Relaxed structures: Ge2PBr

The amount of Li in a sheet of Ge2PBr was varied, by putting it in place of one Ge atom (3-fold site) in cells of 32, 16 and 8 atoms. In each cell the atoms and the in-plane lattice relaxed.

Li substituting for Ge (3-fold site) in a sheet of Ge2PBr, 6.25% Li, relaxed in PBE (GPAW):
32
Lattice="-4.624 7.481 0 -4.8827 -7.6425 0 0 0 21.5254" pbc="T T F"
Br -5.145 -5.603 6.395
Br -4.327 -2.116 6.482
Br -4.559 2.038 6.489
Br -4.146 5.877 6.516
Ge -3.608 -4.209 7.744
Ge -3.145 3.676 7.908
Ge -3.078 -0.336 8.04
Ge -7.911 -0.234 8.15
Li -5.947 1.827 8.673
Ge -6.398 -1.89 9.629
Ge -1.617 -1.912 9.617
Ge -1.701 1.861 9.612
P -5.069 -3.888 9.73
P -4.826 -0.11 9.71
P -4.798 3.714 9.715
P -0.157 -0.011 9.851
P -7.246 1.749 11.54
P -2.529 -1.969 11.838
P -7.278 -1.99 11.862
P -2.501 1.829 11.888
Ge -3.97 3.779 11.95
Ge -4.085 -3.874 11.973
Ge -4.045 -0.074 11.973
Ge -8.748 -0.055 12.082
Ge -5.708 1.743 13.46
Ge -5.725 -5.826 13.748
Ge -5.593 -2.044 13.668
Ge -5.485 5.489 13.66
Br -6.861 -0.004 15.014
Br -6.82 3.706 15.025
Br -6.955 -3.775 15.1
Br -2.131 0.044 15.125

Li substituting for Ge (3-fold site) in a sheet of Ge2PBr, 12.5% Li, spin-polarized, relaxed in PBE (GPAW):
16
Lattice="4.3154 3.8174 0 -4.3154 3.8174 0 0 0 21.5254" pbc="T T F"
Br 0.247 1.909 6.329
Br 0.047 5.726 6.35
Ge -2.807 3.636 7.679
Ge 1.508 3.999 7.679
Ge -1.415 1.909 9.488
P 4.228 3.763 9.567
P -0.088 3.871 9.567
Li -1.777 5.726 9.642
P 2.136 5.726 11.821
Ge -3.685 3.815 11.851
Ge 0.63 3.82 11.851
P 2.103 1.909 12.054
Ge -0.601 1.909 13.783
Ge -0.771 5.726 14.024
Br -2.036 3.791 15.26
Br 2.28 3.843 15.26
